Monoclinic TaNb3BiP3 from first principles

TaNb3BiP3 was derived from TaNb3AsP3 (C2; itself made from NbP by substitution) by replacing As by Bi.

Structure relaxed by r2SCAN in the program VASP. Relaxed separately: PBEsol (VASP) and the machine-learned potential PET-MAD-S 1.6.

Computing times, on virtual CPUs of a shared Intel Xeon server
Method | k-points | One run
r2SCAN (VASP) | 9×9×8 | not given
r2SCAN (GPAW) | 9×9×8 | 13 min on 8 CPUs
PBEsol (VASP) | 9×9×8 | not given
PET-MAD-S 1.6 | n/a | under 1 s on 1 CPU
One run is the wall time to compute the 8-atom cell from scratch, at fixed geometry with those k-points, plus any analysis of its bands, orbitals and charges, which differs between methods.

The formation energy's elemental references include orthorhombic P. The density of states is a broadened average over interpolated bands, and can be 20% or more from the value at the Fermi level itself.

data_TaNb3BiP3
_symmetry_space_group_name_H-M 'C2'
_symmetry_Int_Tables_number 5
_cell_length_a 4.904
_cell_length_b 11.798
_cell_length_c 4.888
_cell_angle_alpha 90
_cell_angle_beta 91.78
_cell_angle_gamma 90
loop_
_atom_site_label
_atom_site_fract_x
_atom_site_fract_y
_atom_site_fract_z
P1 0.2426 0.1673 0.2423
P2 0 0.9225 0.5
Bi1 0 0.4081 0
Nb1 0.2262 0.7424 0.2727
Nb2 0 0.51 0.5
Ta1 0 0.0095 0

Formation energy (eV/atom): r2SCAN gives −0.576, PBEsol gives −0.586, PET-MAD-S 1.6 gives −0.612
Volume per atom (Å³): r2SCAN gives 17.66, PBEsol gives 17.23, PET-MAD-S 1.6 gives 17.73
Bulk modulus (GPa): PET-MAD-S 1.6 gives 167
Density of states at E_F (states/eV per atom): r2SCAN gives 0.22, PBEsol gives 0.24

It has no band gap in r2SCAN, and the states at the Fermi level are mainly Nb d and Ta d.

At 0 K, PET-MAD-S 1.6 finds no imaginary vibration in a supercell of 64 atoms.